NbTiN2 (R3m)

This crystal was modelled from HfTiN2 (R3m; itself made from HfN by substitution) by replacing Hf by Nb.

How was it computed?
VASP relaxed the cell in PBEsol, with PBE PAW potentials (N, Ti_sv, Nb_sv), a 520 eV cutoff, Gaussian smearing of 0.1 eV. A copy was also relaxed with the machine-learned potential PET-OMAD-S.

Computing times, on virtual CPUs of a shared server
Method | k-points | One run
PBEsol (VASP) | 14×14×14 | 2.9 min on 1 CPU
r2SCAN+rVV10 (VASP) | 14×14×14 | 10 min on 2 CPUs
PET-OMAD-S | n/a | under 1 s on 1 CPU
One run is the wall time to compute the 4-atom cell from scratch, at fixed geometry with those k-points, plus any analysis of its bands, orbitals and charges, which differs between methods.

The plasma energy is the unscreened one, from the bands' slopes on the Fermi surface, which was sampled on a fine grid of its own, and not on the k-mesh. It is not the plasmon's energy, which is shifted by transitions between bands. Among metals that have been measured, Drude fits to optical data mostly come within 10% of such values for simple and noble metals. They are up to about 40% lower for transition metals and their compounds, and lower still for strongly correlated ones. The mean over directions is a root mean square. The product ρλ of resistivity and mean free path follows from the Fermi surface alone, which was sampled on a fine grid of its own, and not on the k-mesh. It assumes one mean free path λ for all electrons, and gives neither ρ nor λ by itself. The smaller it is, the less resistivity a thin film's or wire's surfaces add. As a guide to real films it is rough: among metals that have been measured, fits to resistivity against thickness match it for some, and are larger for most, at times tenfold. The mean over directions is a harmonic one.

What does the calculation predict?
Method | Formation energy (eV/atom) | Volume per atom (Å³) | Drude plasma energy (mean over directions), in eV | Resistivity times mean free path, ρλ (mean over directions), in 10⁻¹⁶ Ω m²
PBEsol | −1.243 | 12.44 | 4.87 | 9.8
PET-OMAD-S | −1.236 | 12.42 | n/a | n/a

It has no band gap in PBEsol, and the states at the Fermi level are mainly Nb d and Ti d.

What has been measured?
A sample of this composition has been made, with a cell that fits Fm-3m (Bower et al., 2020).

What is known of its stability?
At 0 K, PET-OMAD-S finds it unstable, with imaginary vibration in a supercell of 16 atoms (down to 53i cm⁻¹).

Where are the atoms?
The crystal is trigonal (R3m). Its primitive cell in extended XYZ format, in Å:
4
Lattice="-3.2542 0 0 1.6271 -2.8182 0 1.6271 0.9394 5.4251" pbc="T T T"
N 1.627 -0.939 4.803
N 0 0 1.944
Ti 0 -1.879 5.402
Nb 1.627 -0.939 2.77